Relaxed structures: CuZn2AlSe4

In CuZn2AlSe4, one Al atom in 4 was replaced by Cd or Pb. All runs used one cell of 32 atoms, in which the atoms and the lattice relaxed.

Cd substituting for Al in CuZn2AlSe4 (I-42m), 1 in 4, spin-polarized, relaxed in PBE (GPAW):
{"group": "I-4m2", "cell": {"a": 8.056, "c": 22.965}, "sites": [["Al", "2b", 0, 0, 0.5], ["Al", "2c", 0, 0.5, 0.25], ["Al", "2d", 0, 0.5, 0.75], ["Cd", "2a", 0, 0, 0], ["Cu", "4e", 0, 0, 0.2456], ["Cu", "4f", 0, 0.5, 0.5017], ["Se", "8i", 0, 0.2457, 0.6924], ["Se", "8i", 0, 0.2488, 0.4391], ["Se", "8i", 0, 0.2545, 0.1878], ["Se", "8i", 0, 0.2649, 0.9334], ["Zn", "16j", 0.2443, 0.2487, 0.6264]]}

Pb substituting for Al in CuZn2AlSe4 (I-42m), 1 in 4, relaxed in PBE (GPAW):
{"group": "I-4m2", "cell": {"a": 8.117, "c": 22.975}, "sites": [["Al", "2b", 0, 0, 0.5], ["Al", "2c", 0, 0.5, 0.25], ["Al", "2d", 0, 0.5, 0.75], ["Cu", "4e", 0, 0, 0.2439], ["Cu", "4f", 0, 0.5, 0.0018], ["Pb", "2a", 0, 0, 0], ["Se", "8i", 0, 0.2443, 0.6941], ["Se", "8i", 0, 0.2467, 0.4386], ["Se", "8i", 0, 0.2561, 0.1875], ["Se", "8i", 0, 0.2812, 0.9302], ["Zn", "16j", 0.2424, 0.2452, 0.628]]}
